Relaxed structures: ZrTe

The crystal structure of ZrTe was changed from I41md to zinc blende, NiAs type or wurtzite. The composition was held, and the atoms and the lattice relaxed within each structure's symmetry.

ZrTe (I41md), relaxed in r2SCAN (VASP):
{"group": "I4_1md", "cell": {"a": 3.83, "c": 13.268}, "sites": [["Te", "4a", 0, 0, 0.3334], ["Zr", "4a", 0, 0, 0.75]]}

ZrTe (I41md), relaxed in CAM-B3LYP (VASP):
{"group": "I4_1md", "cell": {"a": 3.784, "c": 13.36}, "sites": [["Te", "4a", 0, 0, 0.3336], ["Zr", "4a", 0, 0, 0.7498]]}

ZrTe (F-43m), unstable to distortion according to a learned potential, relaxed in r2SCAN (VASP):
{"group": "F-43m", "cell": {"a": 6.492}, "sites": [["Te", "4d", 0.25, 0.25, 0.75], ["Zr", "4a", 0, 0, 0]]}

ZrTe (P63/mmc), relaxed in r2SCAN (VASP):
{"group": "P6_3/mmc", "cell": {"a": 3.763, "c": 7.874}, "sites": [["Te", "2c", "1/3", "2/3", 0.25], ["Zr", "2a", 0, 0, 0]]}

ZrTe (P63mc), unstable to distortion according to a learned potential, relaxed in r2SCAN (VASP):
{"group": "P6_3mc", "cell": {"a": 3.747, "c": 9.466}, "sites": [["Te", "2b", "1/3", "2/3", 0.339], ["Zr", "2b", "1/3", "2/3", 0.037]]}

ZrTe (P63mc), unstable to distortion according to a learned potential, relaxed in PBEsol (GPAW):
{"group": "P6_3mc", "cell": {"a": 3.62, "c": 9.483}, "sites": [["Te", "2b", "1/3", "2/3", 0.337], ["Zr", "2b", "1/3", "2/3", 0.039]]}
